Relaxed structures: Ti3B4

In Ti3B4, one B atom in 20 (3-fold site) was replaced by C, Al or Ga. All runs used one cell of 35 atoms, in which the atoms and the lattice relaxed.

Ti3B4 (C2/m), relaxed in r2SCAN:
{"group": "C2/m", "cell": {"a": 4.449, "b": 13.723, "c": 3.033, "beta": 132.96}, "sites": [["B", "4g", 0, 0.4357, 0], ["B", "4h", 0, 0.3683, 0.5], ["Ti", "2a", 0, 0, 0], ["Ti", "4h", 0, 0.1853, 0.5]]}

Ti3B4 (C2/m), relaxed in PBEsol:
{"group": "C2/m", "cell": {"a": 4.42, "b": 13.651, "c": 3.021, "beta": 133.11}, "sites": [["B", "4g", 0, 0.4356, 0], ["B", "4h", 0, 0.3679, 0.5], ["Ti", "2a", 0, 0, 0], ["Ti", "4h", 0, 0.1854, 0.5]]}

Ti3B4 (C2/m), relaxed in HSE06:
{"group": "C2/m", "cell": {"a": 4.428, "b": 13.666, "c": 3.021, "beta": 133.0}, "sites": [["B", "4g", 0, 0.4356, 0], ["B", "4h", 0, 0.3679, 0.5], ["Ti", "2a", 0, 0, 0], ["Ti", "4h", 0, 0.1853, 0.5]]}

Ti3B4 (C2/m), relaxed in HSEsol:
{"group": "C2/m", "cell": {"a": 4.403, "b": 13.599, "c": 3.008, "beta": 133.08}, "sites": [["B", "4g", 0, 0.4356, 0], ["B", "4h", 0, 0.3676, 0.5], ["Ti", "2a", 0, 0, 0], ["Ti", "4h", 0, 0.1855, 0.5]]}

C substituting for B (3-fold site) in Ti3B4 (C2/m), 1 in 20, relaxed in r2SCAN:
35
Lattice="6.0389 -3.2605 0 3.02 6.5221 0 4.5295 1.6308 6.8292" pbc="T T T"
Ti 3.019 0.006 -0.001
Ti 3.02 3.261 0.003
Ti 3.021 6.516 -0.001
B 4.529 -1.63 0.831
B 1.509 1.633 0.882
B 4.528 1.633 0.88
B 7.55 1.629 0.88
B 4.53 4.89 0.882
B 6.035 -1.63 1.782
B 3.019 1.628 1.806
B 6.039 1.631 1.801
B 9.06 1.633 1.806
B 6.044 4.892 1.782
Ti 4.532 -0.001 2.524
Ti 7.552 0.002 2.538
Ti 4.526 3.26 2.538
Ti 7.547 3.263 2.524
Ti 4.53 6.522 2.529
Ti 9.061 -1.627 4.307
Ti 6.039 1.631 4.304
Ti 9.056 1.628 4.307
Ti 6.037 4.893 4.295
Ti 9.062 4.891 4.295
B 7.54 3.265 5.024
B 10.569 3.262 5.026
B 7.558 6.519 5.024
B 7.59 0 5.055
B 4.488 3.262 5.055
C 9.059 0.001 5.948
B 9.055 3.271 5.95
B 12.082 3.253 5.95
B 6.026 3.264 5.956
B 9.072 6.52 5.956
Ti 10.568 1.638 6.828
Ti 10.57 4.886 6.828

C substituting for B (3-fold site) in Ti3B4 (C2/m), 1 in 20, relaxed in PBEsol:
35
Lattice="6.0158 -3.2314 0 3.0085 6.4638 0 4.5122 1.6162 6.7931" pbc="T T T"
Ti 3.008 3.232 0.002
B 4.512 -1.616 0.827
B 1.505 1.618 0.879
B 4.511 1.619 0.876
B 7.521 1.614 0.876
B 4.512 4.846 0.879
B 6.012 -1.616 1.78
B 3.008 1.614 1.802
B 6.016 1.616 1.797
B 9.025 1.619 1.802
B 6.021 4.848 1.78
Ti 4.514 -0.001 2.513
Ti 7.523 0.001 2.526
Ti 4.509 3.231 2.526
Ti 7.518 3.234 2.513
Ti 4.512 6.464 2.518
Ti 9.027 -1.611 4.285
Ti 6.016 1.616 4.28
Ti 9.022 1.613 4.285
Ti 6.013 4.849 4.27
Ti 9.028 4.848 4.27
B 7.561 0 5.024
B 4.472 3.233 5.024
B 7.512 3.236 4.992
B 10.528 3.233 4.994
B 7.529 6.461 4.992
C 9.024 0.001 5.914
B 6.004 3.235 5.922
B 9.021 3.243 5.917
B 12.036 3.222 5.917
B 9.036 6.462 5.922
Ti 7.522 1.62 6.791
Ti 10.525 1.62 6.791
Ti 10.531 4.845 6.791
Ti 7.519 8.077 6.791

C substituting for B (3-fold site) in Ti3B4 (C2/m), 1 in 20, relaxed in HSE06:
35
Lattice="6.0153 -3.2401 0 3.0085 6.4819 0 4.5119 1.6209 6.803" pbc="T T T"
Ti 3.008 3.241 0.003
B 4.512 -1.62 0.827
B 1.504 1.623 0.88
B 4.51 1.623 0.877
B 7.521 1.619 0.877
B 4.513 4.86 0.88
B 6.011 -1.62 1.781
B 3.007 1.618 1.804
B 6.016 1.621 1.798
B 9.025 1.624 1.804
B 6.02 4.862 1.781
Ti 4.515 0 2.518
Ti 7.523 0.002 2.53
Ti 4.509 3.24 2.53
Ti 7.517 3.242 2.518
Ti 4.512 6.482 2.522
Ti 9.026 -1.615 4.289
Ti 6.016 1.621 4.285
Ti 9.021 1.617 4.289
Ti 6.014 4.864 4.276
Ti 9.026 4.86 4.276
B 7.561 0 5.031
B 4.47 3.242 5.031
B 7.511 3.245 5
B 10.528 3.242 5.002
B 7.529 6.479 5
C 9.023 0.001 5.924
B 6.004 3.244 5.933
B 12.035 3.232 5.927
B 9.02 3.252 5.927
B 9.037 6.48 5.933
Ti 7.52 1.625 6.802
Ti 10.526 1.626 6.801
Ti 10.529 4.858 6.801
Ti 7.52 8.099 6.802

Al substituting for B (3-fold site) in Ti3B4 (C2/m), 1 in 20, relaxed in r2SCAN:
35
Lattice="6.1379 -3.2884 0 3.0702 6.5792 0 4.6041 1.6454 6.9427" pbc="T T T"
Ti 3.011 0.053 0.036
Ti 6.193 0.061 0.039
Ti 6.085 3.23 0.039
Ti 3.129 6.526 0.036
B 4.602 1.645 0.9
B 7.675 1.646 0.9
B 1.527 1.652 0.89
B 4.612 4.927 0.89
B 4.604 -1.644 1.089
B 6.139 1.646 1.836
B 9.21 1.639 1.82
B 3.067 1.653 1.82
B 6.154 -1.637 1.868
B 6.124 4.928 1.868
Ti 4.594 0.015 2.584
Ti 7.681 -0.001 2.564
Ti 4.597 3.292 2.564
Ti 7.684 3.276 2.584
Ti 4.605 6.579 2.569
Ti 9.208 -1.721 4.3
Ti 9.207 1.724 4.3
Ti 6.139 1.646 4.365
Ti 9.189 4.915 4.379
Ti 6.159 4.955 4.379
B 7.522 -0.01 4.954
B 4.755 3.301 4.954
B 7.685 3.295 5.134
B 10.743 3.291 5.13
B 7.662 6.575 5.134
Al 9.208 0.001 6.035
B 6.15 3.299 6.037
B 9.198 6.571 6.037
B 9.21 3.268 6.055
B 12.275 3.314 6.055
Ti 7.674 4.935 6.941

Al substituting for B (3-fold site) in Ti3B4 (C2/m), 1 in 20, relaxed in PBEsol:
35
Lattice="6.1141 -3.2588 0 3.0583 6.5199 0 4.5862 1.6305 6.9076" pbc="T T T"
Ti 2.998 0.053 0.038
Ti 6.17 0.061 0.04
Ti 6.059 3.2 0.04
Ti 3.118 6.467 0.038
B 1.521 1.637 0.887
B 4.583 1.629 0.897
B 7.646 1.633 0.897
B 4.595 4.883 0.887
B 4.586 -1.629 1.087
B 3.055 1.637 1.814
B 6.115 1.631 1.83
B 9.175 1.625 1.814
B 6.131 -1.623 1.865
B 6.099 4.884 1.865
Ti 4.578 0.016 2.574
Ti 7.651 -0.001 2.552
Ti 7.652 3.246 2.574
Ti 4.578 3.262 2.552
Ti 4.587 6.52 2.558
Ti 9.173 -1.704 4.273
Ti 6.115 1.631 4.34
Ti 9.171 1.707 4.273
Ti 6.136 4.912 4.354
Ti 9.152 4.87 4.354
B 7.495 -0.011 4.921
B 4.734 3.273 4.921
B 7.653 3.264 5.104
B 10.701 3.261 5.099
B 7.635 6.517 5.104
Al 9.172 0.001 6.007
B 9.174 3.236 6.023
B 6.123 3.27 6.007
B 12.229 3.287 6.023
B 9.165 6.512 6.007
Ti 7.644 4.891 6.906

Al substituting for B (3-fold site) in Ti3B4 (C2/m), 1 in 20, relaxed in HSE06:
35
Lattice="6.1127 -3.2708 0 3.0577 6.5441 0 4.5852 1.6366 6.9152" pbc="T T T"
Ti 2.997 0.055 0.037
Ti 6.168 0.063 0.04
Ti 6.059 3.211 0.04
Ti 3.118 6.49 0.037
B 1.52 1.644 0.887
B 4.584 1.636 0.898
B 7.643 1.637 0.898
B 4.594 4.901 0.887
B 4.585 -1.635 1.083
B 3.055 1.644 1.818
B 6.114 1.637 1.836
B 9.172 1.63 1.818
B 6.128 -1.628 1.868
B 6.099 4.901 1.868
Ti 4.572 0.014 2.573
Ti 7.652 -0.001 2.553
Ti 4.575 3.275 2.553
Ti 7.655 3.26 2.573
Ti 4.586 6.544 2.56
Ti 9.172 -1.71 4.283
Ti 6.114 1.637 4.349
Ti 9.168 1.712 4.283
Ti 6.132 4.928 4.361
Ti 9.153 4.89 4.361
B 7.495 -0.009 4.928
B 4.732 3.283 4.928
B 7.653 3.279 5.107
B 10.699 3.273 5.102
B 7.632 6.539 5.107
Al 9.17 0.001 6.013
B 9.173 3.25 6.03
B 6.122 3.283 6.012
B 12.225 3.297 6.03
B 9.162 6.535 6.012
Ti 7.642 4.909 6.913

Ga substituting for B (3-fold site) in Ti3B4 (C2/m), 1 in 20, relaxed in r2SCAN:
35
Lattice="6.135 -3.2884 0 3.0685 6.5787 0 4.6018 1.6451 6.9396" pbc="T T T"
Ti 3.011 0.055 0.035
Ti 6.189 0.064 0.038
Ti 6.082 3.227 0.038
Ti 3.068 3.29 0
Ti 3.125 6.524 0.035
B 4.597 1.64 0.898
B 1.522 1.652 0.888
B 7.674 1.651 0.898
B 4.614 4.927 0.888
B 4.601 -1.644 1.088
B 6.136 1.645 1.833
B 9.207 1.64 1.819
B 3.064 1.651 1.819
B 6.149 -1.639 1.867
B 6.122 4.929 1.867
Ti 4.593 0.016 2.583
Ti 7.676 0 2.561
Ti 4.595 3.29 2.561
Ti 7.678 3.275 2.583
Ti 4.602 6.579 2.566
Ti 9.204 -1.712 4.3
Ti 9.203 1.714 4.3
Ti 6.136 1.645 4.363
Ti 9.186 4.916 4.374
Ti 6.154 4.954 4.374
B 7.525 -0.01 4.958
B 4.746 3.301 4.958
B 7.68 3.291 5.131
B 10.737 3.29 5.127
B 7.66 6.578 5.131
Ga 9.203 0.001 6.047
B 6.147 3.298 6.033
B 9.192 6.571 6.033
B 9.205 3.275 6.051
B 12.27 3.306 6.051

Ga substituting for B (3-fold site) in Ti3B4 (C2/m), 1 in 20, relaxed in PBEsol:
35
Lattice="6.1114 -3.2584 0 3.0566 6.5186 0 4.584 1.6301 6.9044" pbc="T T T"
Ti 2.999 0.053 0.036
Ti 6.166 0.061 0.038
Ti 6.058 3.199 0.038
Ti 3.056 3.259 0
Ti 3.114 6.466 0.036
B 1.516 1.637 0.885
B 4.579 1.624 0.894
B 7.645 1.637 0.894
B 4.596 4.882 0.885
B 4.584 -1.629 1.084
B 3.052 1.635 1.814
B 6.112 1.63 1.828
B 9.172 1.626 1.814
B 6.127 -1.624 1.863
B 6.097 4.884 1.863
Ti 7.646 0.001 2.549
Ti 4.578 3.26 2.549
Ti 4.577 0.016 2.573
Ti 7.647 3.244 2.573
Ti 4.585 6.519 2.555
Ti 9.168 -1.696 4.274
Ti 6.112 1.63 4.338
Ti 9.167 1.698 4.274
Ti 6.131 4.909 4.35
Ti 9.149 4.87 4.35
B 7.499 -0.011 4.925
B 4.725 3.271 4.925
B 7.648 3.26 5.1
B 10.696 3.26 5.096
B 7.632 6.519 5.1
Ga 9.168 0.001 6.017
B 9.169 3.243 6.02
B 6.121 3.268 6.003
B 12.223 3.278 6.02
B 9.159 6.511 6.003

Ga substituting for B (3-fold site) in Ti3B4 (C2/m), 1 in 20, relaxed in HSE06:
35
Lattice="6.1111 -3.271 0 3.0566 6.5439 0 4.5838 1.6365 6.914" pbc="T T T"
Ti 2.997 0.056 0.036
Ti 6.165 0.065 0.04
Ti 6.058 3.208 0.04
Ti 3.056 3.272 -0.001
Ti 3.115 6.488 0.036
B 1.516 1.644 0.885
B 4.58 1.631 0.895
B 7.643 1.642 0.895
B 4.597 4.9 0.885
B 4.583 -1.635 1.087
B 3.052 1.642 1.818
B 6.112 1.637 1.833
B 9.171 1.631 1.818
B 6.125 -1.629 1.867
B 6.098 4.903 1.867
Ti 4.573 0.015 2.573
Ti 7.648 0 2.552
Ti 4.575 3.273 2.552
Ti 7.65 3.258 2.573
Ti 4.584 6.544 2.557
Ti 9.169 -1.702 4.283
Ti 6.112 1.637 4.348
Ti 9.166 1.704 4.283
Ti 6.129 4.927 4.357
Ti 9.151 4.89 4.357
B 7.496 -0.009 4.93
B 4.727 3.283 4.93
B 7.649 3.275 5.106
B 10.696 3.273 5.101
B 7.631 6.543 5.106
Ga 9.167 0.001 6.026
B 6.121 3.282 6.009
B 9.169 3.257 6.028
B 12.222 3.29 6.028
B 9.159 6.536 6.009

Ga substituting for B (3-fold site) in Ti3B4 (C2/m), 1 in 20, relaxed in HSEsol:
35
Lattice="6.0845 -3.247 0 3.0432 6.4959 0 4.5639 1.6244 6.879" pbc="T T T"
Ti 2.985 0.054 0.036
Ti 6.138 0.062 0.039
Ti 3.043 3.248 -0.001
Ti 6.032 3.187 0.039
Ti 3.101 6.443 0.036
B 1.509 1.632 0.881
B 4.56 1.619 0.891
B 7.61 1.63 0.891
B 4.576 4.865 0.881
B 4.563 -1.623 1.079
B 3.039 1.629 1.812
B 6.085 1.625 1.827
B 9.132 1.62 1.812
B 6.099 -1.618 1.861
B 6.071 4.867 1.861
Ti 7.615 0.001 2.54
Ti 4.555 3.249 2.54
Ti 4.564 6.496 2.547
Ti 4.554 0.015 2.562
Ti 7.616 3.235 2.562
Ti 9.129 -1.687 4.26
Ti 6.085 1.625 4.324
Ti 9.126 1.689 4.26
Ti 6.103 4.891 4.333
Ti 9.111 4.854 4.333
B 7.467 -0.009 4.904
B 4.703 3.258 4.904
B 10.649 3.249 5.072
B 7.615 3.25 5.077
B 7.598 6.495 5.077
Ga 9.127 0.001 5.995
B 9.129 3.232 5.997
B 6.094 3.257 5.979
B 12.169 3.266 5.997
B 9.12 6.488 5.979
